CrWPt6 (P-6m2)

This crystal was modelled from MoPt3 (Pmmn) by relaxing it anew from a structure of space group P63/mmc, then replacing 50% of the Mo by Cr in an ordered pattern, then replacing Mo by W.

Structure relaxed by r2SCAN in our DFT code. Relaxed separately: the hybrid HSE06 (our DFT code), PBEsol (our DFT code) and the machine-learned potential MACE-MPA-0.

Computing times, on virtual CPUs of a shared AMD EPYC server
Method | k-points | One run
r2SCAN (our DFT code) | 8×8×8 | 2.3 min on 1 CPU
PBEsol (our DFT code) | 8×8×8 | 76 s on 1 CPU
r2SCAN-L (VASP) | 8×8×8 | not given
r2SCAN (our DFT code, second run) | 8×8×8 | 75 s on 1 CPU
HSE06 (our DFT code) | 7×7×7 | 2.6 min on 12 CPUs
HISS (our DFT code) | 7×7×7 | 2.6 min on 12 CPUs
MACE-MPA-0 | n/a | under 1 s on 1 CPU
PBEsol+DMFT (w2dynamics) | 10×10×10 | not given
One run is the wall time to compute the 8-atom cell from scratch, at fixed geometry with those k-points, plus any analysis of its bands, orbitals and charges, which differs between methods. DMFT's k-points and times are for primitive cells, which can have fewer atoms, and one run covers its bands and all the iterations of its loop.

r2SCAN tends to overstate a metal's moments. HSE06 tends to make a metal's bands too wide and its moments too large, so a GGA is often nearer to measurement. The density of states is a broadened average over interpolated bands, and can be 20% or more from the value at the Fermi level itself. Bulk CrWPt6 was computed with parallel spins. At its relaxed geometry under PBEsol, the lower of two antiparallel starts ends about 25 meV per magnetic atom higher, and no other order was tried.

Property | r2SCAN | HSE06 | PBEsol | MACE-MPA-0
Formation energy (eV/atom) | −0.271 | −0.313 | −0.224 | −0.212
Spin moment per atom (μB) | 0.41 | 0.51 | 0.34 | n/a
Volume per atom (Å³) | 15.10 | 15.04 | 14.79 | 15.19
Bulk modulus (GPa) | 268 | n/a | 283 | 255
Density of states at E_F (states/eV per atom) | 0.94 | 0.56 | 1.07 | n/a
Shear modulus (GPa) | 89 | n/a | 97 | 91

It has no band gap in r2SCAN. It has none in HSE06 or HISS either. In Quantum ESPRESSO, PBEsol converged to another spin state. Dynamical mean-field theory (PBEsol+DMFT in w2dynamics; U = 4.5 eV and J = 0.7 eV on Cr d) describes the paramagnet at 600 K. Such results depend on U and J. The paramagnet is a metal whose carriers scatter off the localised d electrons of Cr, so no mass enhancement is given. It has unscreened d moments of up to 3.8 μB.

At 0 K, PBEsol finds no imaginary vibration at the zone centre.

data_CrWPt6
_symmetry_space_group_name_H-M 'P-6m2'
_symmetry_Int_Tables_number 187
_cell_length_a 5.521
_cell_length_b 5.521
_cell_length_c 4.576
_cell_angle_alpha 90
_cell_angle_beta 90
_cell_angle_gamma 120
loop_
_atom_site_label
_atom_site_fract_x
_atom_site_fract_y
_atom_site_fract_z
Cr1 0.3333 0.6667 0
W1 0.6667 0.3333 0.5
Pt1 0.3392 0.1696 0
Pt2 0.1666 0.3333 0.5